Hf3PbC (Cmcm)

This crystal was derived from Hf3SiC (Cmcm) by replacing Si by Pb.

Structure relaxed by r2SCAN in our DFT code. Relaxed separately: the hybrid HSE06 (our DFT code), PBEsol (our DFT code) and the machine-learned potential MACE-MPA-0.

Computing times, on virtual CPUs of a shared Intel Xeon server
Method | k-points | One run
r2SCAN (our DFT code) | 10×10×4 | 2.7 min on 4 CPUs
PBEsol (our DFT code) | 10×10×4 | 3.3 min on 2 CPUs
SCAN+rVV10 (VASP) | 10×10×4 | not given
r2SCAN+rVV10 (our DFT code) | 10×10×4 | 3 min on 2 CPUs
HSE12s (our DFT code) | 10×10×4 | 3 min on 16 CPUs
HSE06 (our DFT code) | 10×10×4 | 3.3 min on 16 CPUs
MACE-MPA-0 | n/a | under 1 s on 1 CPU
One run is the wall time to compute the 10-atom cell from scratch, at fixed geometry with those k-points, plus any analysis of its bands, orbitals and charges, which differs between methods.

The formation energy's elemental references include diamond-cubic C. HSE06 tends to make a metal's bands too wide and its moments too large, so a GGA is often nearer to measurement. The density of states is a broadened average over interpolated bands, and can be 20% or more from the value at the Fermi level itself.

The crystal is orthorhombic (Cmcm). Its primitive cell in POSCAR format:
Hf3PbC
1.0
1.6971 -6.1513 0
1.6971 6.1513 0
0 0 8.985
C Pb Hf
2 2 6
Direct
0 0 0
0 0 0.5
0.2574 0.7426 0.25
0.7426 0.2574 0.75
0.9621 0.0379 0.25
0.0379 0.9621 0.75
0.6171 0.3829 0.0449
0.3829 0.6171 0.9551
0.3829 0.6171 0.5449
0.6171 0.3829 0.4551

Formation energy (eV/atom): r2SCAN gives −0.610, HSE06 gives −0.597, PBEsol gives −0.558, MACE-MPA-0 gives −0.520
Volume per atom (Å³): r2SCAN gives 18.76, HSE06 gives 18.80, PBEsol gives 18.37, MACE-MPA-0 gives 18.61
Bulk modulus (GPa): PBEsol gives 131, MACE-MPA-0 gives 141
Density of states at E_F (states/eV per atom): r2SCAN gives 0.42, HSE06 gives 0.34, PBEsol gives 0.44
Shear modulus (GPa): PBEsol gives 70, MACE-MPA-0 gives 65
Debye temperature from elasticity (K): PBEsol gives 285, MACE-MPA-0 gives 277
Highest phonon at Γ (cm⁻¹): r2SCAN gives 591, PBEsol gives 608, MACE-MPA-0 gives 413

It has no band gap in r2SCAN, and the states at the Fermi level are mainly Hf d. It has none in HSE12s or HSE06 either.

At 0 K, r2SCAN finds no imaginary vibration at the zone centre.